Relaxed structures: RuAgCuO4

In RuAgCuO4, one Ru atom in 4 was replaced by Co or Ir. All runs used one cell of 28 atoms, in which the atoms and the lattice relaxed.

Co substituting for Ru in RuAgCuO4 (Imma), 1 in 4, spin-polarized, relaxed in r2SCAN:
28
Lattice="2.8138 3.019 -4.9574 2.8135 2.9489 4.9139 5.5913 -5.9343 0.0431" pbc="T T T"
Ru 8.377 -2.862 -4.882
Ag 5.623 -1.549 -3.277
O 2.796 2.766 -2.962
Cu 4.212 1.518 -2.479
Cu 6.987 -4.407 -2.386
O 5.627 0.269 -1.995
O 5.635 2.745 -1.986
O 5.545 -3.209 -1.862
Ag 8.392 -1.35 -1.637
O 6.835 -1.528 -0.108
O 4.343 4.486 -0.096
O 6.878 4.499 -0.099
Co 5.6 -2.959 0.021
O 4.395 -1.51 -0.049
Ru 5.638 -0.037 -0.033
Ru 5.618 2.992 -0.022
O 6.806 -4.408 0.092
O 4.359 1.486 0.055
O 6.894 1.499 0.052
O 4.366 -4.39 0.151
Ag 2.767 1.471 1.594
O 5.656 -2.708 1.904
O 5.602 3.24 1.943
O 5.647 -0.266 1.974
Cu 4.214 -1.51 2.429
Cu 7.007 -1.484 2.478
O 8.367 -2.703 2.982
Ag 5.655 1.494 3.32

Co substituting for Ru in RuAgCuO4 (Imma), 1 in 4, spin-polarized, relaxed in PBEsol (doubtful):
28
Lattice="2.8089 3.0139 -4.904 2.7667 2.969 4.8524 5.5617 -5.97 0.0035" pbc="T T T"
Ag 5.644 -1.557 -3.277
O 2.805 2.774 -2.943
Cu 4.189 1.51 -2.464
Cu 6.969 -4.42 -2.397
O 5.573 0.247 -1.985
O 5.606 2.714 -2.006
O 5.549 -3.231 -1.898
Ag 8.296 -1.393 -1.648
O 4.383 4.509 -0.213
O 6.779 4.505 -0.174
O 6.783 -1.556 -0.125
O 4.348 -1.548 -0.122
Ru 5.563 -5.892 0.029
Co 5.565 -2.982 -0.01
Ru 5.568 -0.072 -0.05
Ru 5.572 2.995 -0.038
O 4.347 -4.408 0.105
O 6.783 -4.416 0.101
O 4.366 1.484 0.098
O 6.761 1.48 0.137
Ag 2.777 1.499 1.608
O 5.581 -2.732 1.877
O 5.551 -0.291 1.923
O 5.539 3.275 1.93
Cu 4.161 -1.544 2.376
Cu 6.949 -1.497 2.416
O 8.347 -2.704 2.909
Ag 5.558 1.477 3.221

Ir substituting for Ru in RuAgCuO4 (Imma), 1 in 4, spin-polarized, relaxed in r2SCAN:
28
Lattice="2.8043 3.0402 -4.9716 2.8078 3.0529 4.9814 5.6146 -6.0954 -0.0059" pbc="T T T"
Ag 5.623 -1.516 -3.269
O 2.792 2.745 -3.002
Cu 4.209 1.52 -2.485
O 5.626 0.294 -1.967
O 5.608 2.775 -1.954
O 5.617 -3.327 -1.938
Ag 8.409 -1.541 -1.707
O 4.393 -1.477 -0.111
O 6.847 -1.486 -0.114
O 4.341 4.547 -0.095
O 6.869 4.558 -0.097
Ir 5.614 -3.048 -0.002
Ru 5.625 0.034 0.003
Ru 5.613 3.046 0.006
Ru 5.601 6.058 0.009
O 4.381 -4.611 0.11
O 6.835 -4.62 0.107
O 4.357 1.534 0.109
O 6.884 1.545 0.107
Ag 2.791 1.526 1.691
O 5.611 -2.77 1.934
O 5.629 -0.275 1.979
O 5.617 3.317 1.966
Cu 4.212 -1.504 2.482
Cu 7.018 -1.522 2.489
Cu 4.209 4.556 2.501
O 8.406 -2.769 2.998
Ag 5.63 1.526 3.292

Ir substituting for Ru in RuAgCuO4 (Imma), 1 in 4, spin-polarized, relaxed in PBEsol (doubtful):
28
Lattice="2.7777 3.0507 -4.9165 2.7847 3.0621 4.9274 5.5597 -6.1103 -0.003" pbc="T T T"
O 7.12 -1.551 -4.753
Ag 5.552 -1.513 -3.22
O 2.781 2.76 -2.97
Cu 1.395 1.527 -2.459
Cu 4.169 1.526 -2.456
Cu 6.944 1.525 -2.453
O 5.559 -3.341 -1.953
O 5.558 2.762 -1.955
O 5.558 0.292 -1.942
Ag 8.346 -1.545 -1.696
O 4.344 -1.507 -0.162
O 6.778 -1.507 -0.163
O 4.361 4.578 -0.165
Ir 5.56 -3.055 0
Ru 5.561 0.008 0.016
Ru 5.562 3.057 0.007
O 6.777 -4.602 0.163
O 4.363 1.538 0.185
O 6.762 1.536 0.18
Ag 2.779 1.53 1.707
O 5.562 -2.768 1.954
O 5.56 -0.292 1.974
O 5.565 3.352 1.97
Cu 6.953 -1.524 2.464
O 8.345 -2.755 2.954
Ag 5.567 1.533 3.224
O 3.982 1.526 4.746
Ru 2.785 3.055 4.916
